Relaxed structures: Ga4BN2P3

In Ga4BN2P3, every P atom was replaced by As or Sb. Each began in the structure of Ga4BN2P3, and the atoms and the lattice relaxed within its symmetry.

Ga4BN2P3 (R3m), unstable to distortion according to a learned potential, relaxed in r2SCAN (VASP):
{"group": "R3m", "cell": {"a": 3.531, "c": 43.094}, "sites": [["B", "3a", 0, 0, 0.0032], ["Ga", "3a", 0, 0, 0.1944], ["Ga", "3a", 0, 0, 0.3923], ["Ga", "3a", 0, 0, 0.6037], ["Ga", "3a", 0, 0, 0.8025], ["N", "3a", 0, 0, 0.1492], ["N", "3a", 0, 0, 0.3474], ["P", "3a", 0, 0, 0.5501], ["P", "3a", 0, 0, 0.7484], ["P", "3a", 0, 0, 0.9589]]}

Ga4BN2P3 (R3m), unstable to distortion according to a learned potential, relaxed in PBEsol (VASP):
{"group": "R3m", "cell": {"a": 3.507, "c": 43.163}, "sites": [["B", "3a", 0, 0, 0.0036], ["Ga", "3a", 0, 0, 0.194], ["Ga", "3a", 0, 0, 0.3918], ["Ga", "3a", 0, 0, 0.6037], ["Ga", "3a", 0, 0, 0.8025], ["N", "3a", 0, 0, 0.1491], ["N", "3a", 0, 0, 0.3472], ["P", "3a", 0, 0, 0.5503], ["P", "3a", 0, 0, 0.7485], ["P", "3a", 0, 0, 0.9593]]}

Ga4BN2As3 (R3m), unstable to distortion according to a learned potential, relaxed in PBEsol (VASP):
{"group": "R3m", "cell": {"a": 3.606, "c": 44.663}, "sites": [["As", "3a", 0, 0, 0.5498], ["As", "3a", 0, 0, 0.7489], ["As", "3a", 0, 0, 0.9599], ["B", "3a", 0, 0, 0.0053], ["Ga", "3a", 0, 0, 0.192], ["Ga", "3a", 0, 0, 0.3907], ["Ga", "3a", 0, 0, 0.6034], ["Ga", "3a", 0, 0, 0.8034], ["N", "3a", 0, 0, 0.1488], ["N", "3a", 0, 0, 0.3479]]}

Ga4BN2As3 (R3m), held on the lattice of Ga4BN2P3, relaxed in r2SCAN (VASP):
{"group": "R3m", "cell": {"a": 3.532, "c": 43.084}, "sites": [["As", "3a", 0, 0, 0.0402], ["As", "3a", 0, 0, 0.2509], ["As", "3a", 0, 0, 0.4503], ["B", "3a", 0, 0, 0.9946], ["Ga", "3a", 0, 0, 0.1966], ["Ga", "3a", 0, 0, 0.3967], ["Ga", "3a", 0, 0, 0.6088], ["Ga", "3a", 0, 0, 0.8075], ["N", "3a", 0, 0, 0.6525], ["N", "3a", 0, 0, 0.8518]]}

Ga4BN2As3 (R3m), held on the lattice of Ga4BN2P3, relaxed in PBEsol (VASP):
{"group": "R3m", "cell": {"a": 3.507, "c": 43.162}, "sites": [["As", "3a", 0, 0, 0.5499], ["As", "3a", 0, 0, 0.7493], ["As", "3a", 0, 0, 0.9604], ["B", "3a", 0, 0, 0.0061], ["Ga", "3a", 0, 0, 0.1918], ["Ga", "3a", 0, 0, 0.3907], ["Ga", "3a", 0, 0, 0.6033], ["Ga", "3a", 0, 0, 0.8035], ["N", "3a", 0, 0, 0.148], ["N", "3a", 0, 0, 0.3472]]}
